Relaxed structures: NbSi2

Films of NbSi2 with (0001) faces were cut to different thicknesses. Each has the bulk's composition, and bare surfaces. The in-plane lattice was held at the bulk's, and all atoms relaxed.

The (0001) surface of NbSi2 (P6422), 13.2 Å film, relaxed in PBE (GPAW):
18
Lattice="4.8124 0 0 -2.4062 4.1677 0 0 0 24.0184" pbc="T T F"
Si 3.585 0.72 6.464
Nb 1.203 2.084 6.546
Si -1.179 3.447 6.464
Nb 2.406 0 8.73
Si 0.011 1.319 8.673
Si 2.396 2.849 8.673
Si 1.147 0.676 10.912
Nb -1.203 2.084 10.893
Si 1.259 3.492 10.912
Si 3.666 0.676 13.107
Nb 1.203 2.084 13.126
Si -1.259 3.492 13.107
Nb 2.406 0 15.288
Si -0.011 1.319 15.346
Si 2.417 2.849 15.346
Nb -1.203 2.084 17.473
Si 1.227 0.72 17.555
Si 1.179 3.447 17.555
